Relaxed structures: ZrPbO4

Films of ZrPbO4 with (110) faces were cut to different thicknesses. Each has the bulk's composition, and bare surfaces. Indices refer to the conventional cell of the ordered crystal (I41/a). The in-plane lattice was held at the bulk's, and all atoms relaxed.

ZrPbO4 (I41/a), relaxed in HSE06:
{"group": "I4_1/a", "origin": 2, "cell": {"a": 5.185, "c": 10.72}, "sites": [["O", "16f", 0.2132, 0.0271, 0.2824], ["Pb", "4b", 0, 0.25, 0.625], ["Zr", "4a", 0, 0.25, 0.125]]}

ZrPbO4 (I41/a), relaxed in r2SCAN+rVV10:
{"group": "I4_1/a", "origin": 2, "cell": {"a": 5.197, "c": 10.709}, "sites": [["O", "16f", 0.2167, 0.0261, 0.2806], ["Pb", "4b", 0, 0.25, 0.625], ["Zr", "4a", 0, 0.25, 0.125]]}

The (110) surface of ZrPbO4 (I41/a), 3.7 Å film, relaxed in HSE06:
12
Lattice="6.4942 -0.0146 0 -2.3411 6.0575 0 0 0 15.2869" pbc="T T F"
O 5.304 0.243 6.482
O 3.532 2.093 6.641
O 1.053 3.912 6.791
O -1.054 5.21 6.796
Pb -1.228 3.195 7.137
Zr 1.068 5.999 7.206
Zr 6.332 0.037 8.081
Pb 2.134 2.855 8.15
O 1.96 0.84 8.491
O -0.147 2.138 8.495
O 3.868 3.943 8.646
O 2.096 5.793 8.805

The (110) surface of ZrPbO4 (I41/a), 3.7 Å film, relaxed in PBEsol:
12
Lattice="6.4914 0.0001 0 -2.3263 6.0602 0 0 0 15.2869" pbc="T T F"
O 5.308 0.575 6.589
O 3.394 2.135 6.65
O 0.958 3.909 6.681
O -1.092 5.255 6.757
Pb -1.178 3.079 7.083
Zr 0.995 6.04 7.193
Zr 6.416 0.021 8.094
Pb 2.098 2.981 8.204
O 2.012 0.805 8.53
O -0.039 2.152 8.606
O 4.016 3.926 8.636
O 2.103 5.485 8.698

The (110) surface of ZrPbO4 (I41/a), 3.7 Å film, relaxed in r2SCAN:
12
Lattice="6.5214 -0.0123 0 -2.3486 6.0838 0 0 0 15.2869" pbc="T T F"
O 5.327 0.299 6.486
O 3.512 2.1 6.65
O 1.046 3.928 6.761
O -1.06 5.251 6.785
Pb -1.219 3.189 7.108
Zr 1.062 6.031 7.204
Zr 6.372 0.035 8.083
Pb 2.131 2.888 8.179
O 1.972 0.827 8.502
O -0.134 2.15 8.526
O 3.921 3.966 8.637
O 2.107 5.766 8.801

The (110) surface of ZrPbO4 (I41/a), 3.7 Å film, relaxed in r2SCAN+rVV10:
12
Lattice="6.4942 -0.0045 0 -2.3317 6.0612 0 0 0 15.2869" pbc="T T F"
O 5.313 0.372 6.507
O 3.475 2.112 6.648
O 1.032 3.905 6.733
O -1.06 5.231 6.783
Pb -1.201 3.15 7.094
Zr 1.048 6.018 7.194
Zr 6.361 0.037 8.093
Pb 2.117 2.909 8.193
O 1.976 0.828 8.504
O -0.117 2.154 8.554
O 3.935 3.943 8.639
O 2.097 5.683 8.78

The (110) surface of ZrPbO4 (I41/a), 5.5 Å film, relaxed in HSE06:
18
Lattice="6.4942 -0.0146 0 -2.3411 6.0575 0 0 0 17.1254" pbc="T T F"
O 3.788 1.964 6.165
Pb 5.117 3.378 6.735
O 1.074 3.902 6.801
O 3.081 5.824 6.775
Zr 3.541 0.035 7.027
O -0.919 5.358 6.974
O -0.519 2.146 8.21
O 2.069 1.065 8.499
Zr 6.452 0.014 8.563
Pb 1.864 3.168 8.563
O 3.901 3.73 8.627
O 1.964 5.758 8.915
Zr 5.389 2.724 10.099
O -1.178 4.981 10.151
O 0.895 3.641 10.325
Pb 2.834 0.055 10.391
O -0.18 1.079 10.35
O 3.677 1.802 10.96

The (110) surface of ZrPbO4 (I41/a), 5.5 Å film, relaxed in PBEsol:
18
Lattice="6.4914 0.0001 0 -2.3263 6.0602 0 0 0 17.1254" pbc="T T F"
O 3.746 1.96 6.203
Pb 5.168 3.398 6.706
O 1.049 3.913 6.765
O 3.079 5.758 6.781
Zr 3.514 0.076 7.035
O -0.899 5.444 6.971
O -0.494 2.122 8.207
O 2.083 1.045 8.521
Zr 6.469 0.016 8.563
Pb 1.87 3.176 8.563
O 3.936 3.741 8.604
O 2.007 5.761 8.919
Zr 5.353 2.753 10.09
O -1.239 4.949 10.154
O -0.107 1.123 10.344
Pb 2.845 0.018 10.419
O 0.888 3.679 10.361
O 3.678 1.86 10.923

The (110) surface of ZrPbO4 (I41/a), 5.5 Å film, relaxed in r2SCAN:
18
Lattice="6.5214 -0.0123 0 -2.3486 6.0838 0 0 0 17.1254" pbc="T T F"
O 3.766 1.977 6.203
Pb 5.176 3.393 6.713
O 1.065 3.916 6.783
O 3.088 5.828 6.768
Zr 3.542 0.055 7.027
O -0.914 5.421 6.966
O -0.507 2.143 8.209
O 2.08 1.05 8.517
Zr 6.488 0.011 8.563
Pb 1.886 3.173 8.563
O 3.938 3.753 8.608
O 1.99 5.777 8.916
Zr 5.391 2.746 10.099
O -1.216 4.982 10.159
O 0.899 3.673 10.342
Pb 2.86 0.023 10.413
O -0.162 1.1 10.357
O 3.677 1.848 10.922

The (110) surface of ZrPbO4 (I41/a), 5.5 Å film, relaxed in r2SCAN+rVV10:
18
Lattice="6.4942 -0.0045 0 -2.3317 6.0612 0 0 0 17.1254" pbc="T T F"
O 3.744 1.98 6.207
Pb 5.162 3.389 6.712
O 1.06 3.897 6.777
O 3.082 5.799 6.765
Zr 3.522 0.062 7.026
O -0.903 5.41 6.969
O -0.499 2.133 8.209
O 2.079 1.049 8.522
Zr 6.464 0.016 8.563
Pb 1.879 3.167 8.563
O 3.928 3.74 8.604
O 1.992 5.758 8.916
Zr 5.367 2.746 10.099
O -1.212 4.961 10.157
O 0.904 3.67 10.349
Pb 2.848 0.023 10.414
O -0.147 1.101 10.36
O 3.656 1.851 10.918

The (110) surface of ZrPbO4 (I41/a), 7.4 Å film, relaxed in HSE06:
24
Lattice="6.4942 -0.0146 0 -2.3411 6.0575 0 0 0 18.9639" pbc="T T F"
O 4.984 0.421 6.569
O 3.278 2.364 6.604
O -1.325 5.485 6.607
O 0.706 4.056 6.785
Zr 3.044 0.185 7.043
Pb 5.029 3.446 7.016
Zr 6.141 0.271 8.154
O 1.637 1.124 8.239
Pb 1.937 3.191 8.193
O -0.707 2.349 8.575
O 3.709 4.261 8.554
O 1.628 5.811 8.765
O 1.354 3.261 10.199
O 6.031 0.665 10.389
O -0.726 4.811 10.41
O 3.686 1.89 10.725
Zr -0.818 2.743 10.81
Pb 1.045 5.881 10.771
Zr 2.279 2.829 11.921
Pb -2.046 5.625 11.948
O 2.277 5.016 12.179
O 2.046 0.65 12.36
O 0.339 2.594 12.395
O 4.308 3.586 12.357

The (110) surface of ZrPbO4 (I41/a), 7.4 Å film, relaxed in PBEsol:
24
Lattice="6.4914 0.0001 0 -2.3263 6.0602 0 0 0 18.9639" pbc="T T F"
O 4.986 0.496 6.578
O 3.227 2.363 6.587
O -1.325 5.523 6.622
O 0.707 4.082 6.71
Zr 3.027 0.203 7.042
Pb 5.034 3.436 6.99
Zr 6.15 0.272 8.161
Pb 1.91 3.213 8.192
O 1.658 1.102 8.291
O -0.629 2.368 8.587
O 3.739 4.257 8.561
O 1.66 5.778 8.736
O 1.342 3.312 10.228
O 5.958 0.662 10.376
O -0.737 4.834 10.403
O 3.67 1.929 10.673
Zr -0.821 2.758 10.803
Pb 1.092 5.878 10.772
Zr 2.301 2.828 11.922
Pb -2.032 5.654 11.974
O 4.327 3.567 12.342
O 2.295 5.009 12.254
O 2.101 0.667 12.377
O 0.342 2.534 12.386

The (110) surface of ZrPbO4 (I41/a), 7.4 Å film, relaxed in r2SCAN:
24
Lattice="6.5214 -0.0123 0 -2.3486 6.0838 0 0 0 18.9639" pbc="T T F"
O 5.019 0.442 6.57
O 3.274 2.363 6.595
O -1.321 5.526 6.609
O 0.72 4.078 6.747
Zr 3.06 0.189 7.039
Pb 5.064 3.449 6.993
Zr 6.185 0.263 8.162
Pb 1.946 3.208 8.196
O 1.667 1.11 8.278
O -0.675 2.361 8.575
O 3.753 4.268 8.559
O 1.655 5.806 8.752
O 1.344 3.308 10.212
O 6.022 0.669 10.388
O -0.754 4.845 10.405
O 3.68 1.919 10.686
Zr -0.838 2.767 10.802
Pb 1.053 5.905 10.767
Zr 2.287 2.84 11.925
Pb -2.066 5.664 11.971
O 2.279 5.036 12.217
O 2.073 0.666 12.368
O 0.328 2.587 12.394
O 4.32 3.587 12.355

The (110) surface of ZrPbO4 (I41/a), 7.4 Å film, relaxed in r2SCAN+rVV10:
24
Lattice="6.4942 -0.0045 0 -2.3317 6.0612 0 0 0 18.9639" pbc="T T F"
O 5.013 0.458 6.581
O 3.259 2.36 6.596
O -1.304 5.506 6.62
O 0.73 4.055 6.741
Zr 3.054 0.191 7.04
Pb 5.056 3.431 6.988
Zr 6.175 0.258 8.178
Pb 1.944 3.198 8.21
O 1.683 1.098 8.31
O -0.648 2.354 8.577
O 3.759 4.239 8.573
O 1.668 5.767 8.747
O 1.329 3.321 10.217
O 5.976 0.673 10.387
O -0.762 4.848 10.391
O 3.645 1.928 10.653
Zr -0.847 2.768 10.786
Pb 1.053 5.889 10.754
Zr 2.274 2.835 11.924
Pb -2.059 5.657 11.976
O 2.266 5.033 12.223
O 4.301 3.581 12.343
O 2.07 0.666 12.368
O 0.315 2.569 12.383
